Tetragonal Pb6MgSe7 from first principles

This crystal was built from Pb6CdTe7 (I4/mmm; itself made from PbTe by substitution) by replacing Te by Se, then replacing Cd by Mg.

Method
r2SCAN: meta-GGA DFT, gave the structure
HSE06: hybrid DFT, relaxed for itself
PBEsol: plane-wave DFT, relaxed for itself

Computing times, on virtual CPUs of a shared AMD EPYC server
Method | k-points | One run
r2SCAN | 7×7×7 | 2.3 min on 2 CPUs
PBEsol | 7×7×7 | 97 s on 2 CPUs
HSE06 | 4×4×4 | 56 s on 8 CPUs
One run is the wall time to compute the 14-atom cell from scratch, at fixed geometry with those k-points, plus any analysis of its bands, orbitals and charges, which differs between methods. Semilocal runs correct the energies, forces and stresses of HSE06 for a coarse k-mesh, and a single run's time leaves them out.

A machine-learned potential finds that this structure, once disturbed, distorts and gains at least 5 meV per atom. Spin-orbit coupling is left out of the properties listed below, though the crystal holds Pb. The HSE06 k-mesh is coarse, which can put its gap about 0.05 eV off.

Structure
data_Pb6MgSe7
_symmetry_space_group_name_H-M 'I4/mmm'
_symmetry_Int_Tables_number 139
_cell_length_a 4.333
_cell_length_b 4.333
_cell_length_c 42.552
_cell_angle_alpha 90
_cell_angle_beta 90
_cell_angle_gamma 90
loop_
_atom_site_label
_atom_site_fract_x
_atom_site_fract_y
_atom_site_fract_z
Mg1 0 0 0.5
Se1 0 0 0.4368
Se2 0 0 0
Se3 0 0 0.1425
Se4 0 0 0.2879
Pb1 0 0 0.0676
Pb2 0 0 0.3587
Pb3 0 0 0.213

Mg has 6 Se at 2.69 to 3.06 Å; Pb has 6 Se at 2.88 to 3.33 Å.

Stability
At 0 K, r2SCAN finds it unstable, with imaginary vibration at the zone centre (down to 106i cm⁻¹).

Properties
Property | r2SCAN | HSE06 | PBEsol
Band gap (eV) | 0.91 | 1.06 | 0.41
Formation energy (eV/atom) | −0.760 | −0.689 | −0.613
Volume per atom (Å³) | 28.53 | 28.47 | 27.49
Harmonic-mean electron mass (m_e) | 0.265 | n/a | 0.175
Harmonic-mean hole mass (m_e) | 0.25 | 0.23 | 0.19

In r2SCAN the gap is direct; the valence edge is mainly Se p and Pb s; the conduction edge is mainly Pb p.